Tetragonal Cr2NiAg from first principles

Cr2NiAg was modelled from Cr2PtCu (P4/mmm) by replacing Pt by Ni, then replacing Cu by Ag.

How was it computed?
We optimised the atoms and lattice with plane-wave PBEsol in VASP, keeping the symmetry. For comparison we relaxed it with the machine-learned potential PET-OMat-S.

Computing times, on virtual CPUs of a shared AMD EPYC server
Method | k-points | One run
PBEsol (VASP) | 11×11×5 | not given
r2SCAN (our DFT code) | 11×11×5 | 1.7 min on 1 CPU
HSE06 (our DFT code) | 9×9×4 | 68 s on 12 CPUs
HSE03 (our DFT code) | 9×9×4 | 76 s on 12 CPUs
PET-OMat-S | n/a | under 1 s on 1 CPU
PBEsol+DMFT (w2dynamics) | 18×18×16 | not given
One run is the wall time to compute the 8-atom cell from scratch, at fixed geometry with those k-points, plus any analysis of its bands, orbitals and charges, which differs between methods. DMFT's k-points and times are for primitive cells, which can have fewer atoms, and one run covers its bands and all the iterations of its loop.

A machine-learned potential finds that this structure, once disturbed, distorts and gains at least 41 meV per atom. The anisotropy is the energy with the spins across an axis, as a mean over such directions, less that with them along it. Here that axis is the magnetic structure's main axis of symmetry. It is the spin-orbit part alone, with no dipolar or shape energy, for a perfectly ordered crystal at 0 K, from the magnetic force theorem on a finer k-mesh than the one listed (in the first method, 18×18×8). In tests on 17 metals, PBEsol gave the measured sign for 16, but came within a factor of two for only 10. Bulk Cr2NiAg was computed with one antiparallel order, which can lower its symmetry. At its relaxed geometry under PBEsol, the parallel order ends about 180 meV per magnetic atom higher, and no other order was tried.

Where are the atoms?
The crystal is tetragonal, P4/mmm (No. 123), with a = 3.590 Å, c = 3.954 Å. Its sites are Cr 2e (0, 1/2, 1/2); Ag 1c (1/2, 1/2, 0); Ni 1a (0, 0, 0).

What does the calculation predict?
Property | Method and value
Formation energy (eV/atom) | PBEsol gives 0.403, PET-OMat-S gives 0.471
Volume per atom (Å³) | PBEsol gives 12.74, PET-OMat-S gives 12.76
Magnetocrystalline anisotropy (positive for an easy axis), in meV/atom | PBEsol gives 0.034
Magnetocrystalline anisotropy per volume (positive for an easy axis), in MJ/m³ | PBEsol gives 0.43

It has no band gap in PBEsol, and the states at the Fermi level are mainly Cr d and Ni d. It has none in HSE06 or HSE03 either. r2SCAN in our DFT code disagrees on the volume per atom, giving 14.16 Å³. Dynamical mean-field theory (PBEsol+DMFT in w2dynamics; U = 4.5 eV and J = 0.7 eV on Cr d; U = 8.5 eV and J = 0.93 eV on Ni d) describes the paramagnet at 600 K. Such results depend on U and J. The paramagnet is a bad metal, in which d electrons of Cr scatter too strongly to form quasiparticles, so it has no mass enhancement. It has unscreened d moments of up to 3.5 μB.

What is known of its stability?
At 0 K, PBEsol in our DFT code finds no imaginary vibration at the zone centre, though r2SCAN in our DFT code finds it unstable, with imaginary vibration at the zone centre (down to 104i cm⁻¹). In PBEsol it is unstable against its elements.